Relaxed structures: HfZrTi2N4

One point defect at a time was put into HfZrTi2N4: Hf-on-Zr antisite; Hf vacancy. The perfect cell has 32 atoms. Its lattice was held, and the atoms relaxed.

HfZrTi2N4 (Pmmm), relaxed in r2SCAN:
{"group": "Pmmm", "cell": {"a": 3.128, "b": 4.411, "c": 6.262}, "sites": [["Hf", "1a", 0, 0, 0], ["N", "1e", 0, 0.5, 0], ["N", "1g", 0, 0.5, 0.5], ["N", "2s", 0.5, 0, 0.2445], ["Ti", "2t", 0.5, 0.5, 0.2549], ["Zr", "1c", 0, 0, 0.5]]}

A neutral Hf-on-Zr antisite in HfZrTi2N4 (Pmmm), 32-atom cell, relaxed in r2SCAN:
{"group": "Fmmm", "cell": {"a": 8.822, "b": 12.513, "c": 12.524}, "sites": [["Hf", "4a", 0, 0, 0], ["Hf", "8c", 0, 0.25, 0.25], ["Hf", "8i", 0, 0, 0.2501], ["N", "8d", 0.25, 0, 0.25], ["N", "8e", 0.25, 0.25, 0], ["N", "8f", 0.25, 0.25, 0.25], ["N", "8g", 0.2475, 0, 0], ["N", "16m", 0, 0.1237, 0.1263], ["N", "16m", 0, 0.125, 0.3721], ["Ti", "32p", 0.249, 0.1257, 0.377], ["Zr", "4b", 0, 0, 0.5], ["Zr", "8h", 0, 0.2496, 0.5]]}

A neutral Hf-on-Zr antisite in HfZrTi2N4 (Pmmm), 32-atom cell, relaxed in PBEsol:
{"group": "Fmmm", "cell": {"a": 8.759, "b": 12.437, "c": 12.442}, "sites": [["Hf", "4a", 0, 0, 0], ["Hf", "8c", 0, 0.25, 0.25], ["Hf", "8i", 0, 0, 0.2501], ["N", "8d", 0.25, 0, 0.25], ["N", "8e", 0.25, 0.25, 0], ["N", "8f", 0.25, 0.25, 0.25], ["N", "8g", 0.2479, 0, 0], ["N", "16m", 0, 0.1239, 0.1261], ["N", "16m", 0, 0.125, 0.3727], ["Ti", "32p", 0.2492, 0.1255, 0.3766], ["Zr", "4b", 0, 0, 0.5], ["Zr", "8h", 0, 0.2497, 0.5]]}

A neutral Hf vacancy in HfZrTi2N4 (Pmmm), 32-atom cell, relaxed in r2SCAN:
{"group": "Fmmm", "cell": {"a": 8.822, "b": 12.513, "c": 12.524}, "sites": [["Hf", "4b", 0, 0, 0.5], ["Hf", "8h", 0, 0.2441, 0], ["N", "8d", 0.25, 0, 0.25], ["N", "8e", 0.25, 0.25, 0], ["N", "8f", 0.25, 0.25, 0.25], ["N", "8g", 0.2482, 0, 0.5], ["N", "16m", 0, 0.125, 0.3771], ["N", "16m", 0, 0.1272, 0.1251], ["Ti", "32p", 0.2421, 0.1192, 0.12], ["Zr", "8c", 0, 0.25, 0.25], ["Zr", "8i", 0, 0, 0.2438]]}
